Crystal record: NbMoGe2 (Imm2)

NbMoGe2 was derived from NbMoAs2 (Imm2; itself made from NbAs by substitution) by replacing As by Ge.

Method
Our DFT code relaxed the cell in r2SCAN, with our DFT code's soft PAW datasets, plane waves to 500 eV, Gaussian smearing of 0.1 eV. A copy was also relaxed with the hybrid HSE06 (our DFT code).

Computing times, on virtual CPUs of a shared AMD EPYC server
Method | k-points | One run
r2SCAN (our DFT code) | 12×12×12 | 2.2 min on 1 CPU
r2SCAN-L (VASP) | 12×12×12 | not given
r2SCAN+SOC (our DFT code) | 12×12×12 | 2.4 min on 2 CPUs
HSE06 (our DFT code) | 10×10×10 | 64 s on 6 CPUs
One run is the wall time to compute the 4-atom cell from scratch, at fixed geometry with those k-points, plus any analysis of its bands, orbitals and charges, which differs between methods.

The plasma energy is the unscreened one, from the bands' slopes on the Fermi surface, which was sampled on a fine grid of its own, and not on the k-mesh. It is not the plasmon's energy, which is shifted by transitions between bands. Among metals that have been measured, Drude fits to optical data mostly come within 10% of such values for simple and noble metals. They are up to about 40% lower for transition metals and their compounds, and lower still for strongly correlated ones. The mean over directions is a root mean square. The resistivity is only the part that phonons cause in a perfect, ordered crystal, by the Boltzmann equation with harmonic phonons and no thermal expansion. In tests, half of 74 compounds measured 1.1 to 2 times r2SCAN's value, or 1.2 to 2.1 times PBEsol's, in part from their defects. A quarter measured more, carbides often several times as much, and a few about a third less than was computed. The mean over directions is the inverse of the mean conductivity, and is near a polycrystal's value. HSE06 tends to make a metal's bands too wide and its moments too large, so a GGA is often nearer to measurement.

Structure
data_NbMoGe2
_symmetry_space_group_name_H-M 'Imm2'
_symmetry_Int_Tables_number 44
_cell_length_a 3.352
_cell_length_b 3.512
_cell_length_c 11.547
_cell_angle_alpha 90
_cell_angle_beta 90
_cell_angle_gamma 90
loop_
_atom_site_label
_atom_site_fract_x
_atom_site_fract_y
_atom_site_fract_z
Ge1 0 0 0.9135
Ge2 0.5 0 0.1717
Nb1 0 0 0.5004
Mo1 0 0.5 0.2485

Properties
Property | Method and value
Formation energy (eV/atom) | r2SCAN gives −0.102, HSE06 gives −0.122
Volume per atom (Å³) | r2SCAN gives 16.99, HSE06 gives 16.73
Resistivity from phonons at 300 K (mean over directions), in μΩ cm | r2SCAN gives 54.0
Drude plasma energy (mean over directions), in eV | r2SCAN gives 3.38

It has no band gap in r2SCAN, and the states at the Fermi level are mainly Mo d and Nb d. It has none in HSE06 either.

Stability
At 0 K, r2SCAN finds no imaginary vibration in a supercell of 256 atoms.